Relaxed structures: Pb3SnO4

In Pb3SnO4, every O atom was replaced by S or Se. Each began in the structure of Pb3SnO4, and the atoms and the lattice relaxed within its symmetry.

Pb3SnO4 (P4mm), relaxed in rev-vdW-DF2 (VASP):
{"group": "P4mm", "cell": {"a": 3.977, "c": 10.045}, "sites": [["O", "2c", 0, 0.5, 0.0069], ["O", "2c", 0, 0.5, 0.499], ["Pb", "1a", 0, 0, 0.3752], ["Pb", "1a", 0, 0, 0.8824], ["Pb", "1b", 0.5, 0.5, 0.6165], ["Sn", "1b", 0.5, 0.5, 0.1141]]}

Pb3SnS4 (P4mm), unstable to distortion according to a learned potential, relaxed in rev-vdW-DF2 (VASP):
{"group": "P4mm", "cell": {"a": 5.05, "c": 8.048}, "sites": [["Pb", "1a", 0, 0, 0.3375], ["Pb", "1a", 0, 0, 0.8356], ["Pb", "1b", 0.5, 0.5, 0.6619], ["S", "2c", 0, 0.5, 0.0041], ["S", "2c", 0, 0.5, 0.5033], ["Sn", "1b", 0.5, 0.5, 0.1501]]}

Pb3SnSe4 (P4mm), unstable to distortion according to a learned potential, relaxed in rev-vdW-DF2 (VASP):
{"group": "P4mm", "cell": {"a": 5.265, "c": 8.136}, "sites": [["Pb", "1a", 0, 0, 0.3274], ["Pb", "1a", 0, 0, 0.8254], ["Pb", "1b", 0.5, 0.5, 0.6722], ["Se", "2c", 0, 0.5, 0.0041], ["Se", "2c", 0, 0.5, 0.5027], ["Sn", "1b", 0.5, 0.5, 0.1614]]}
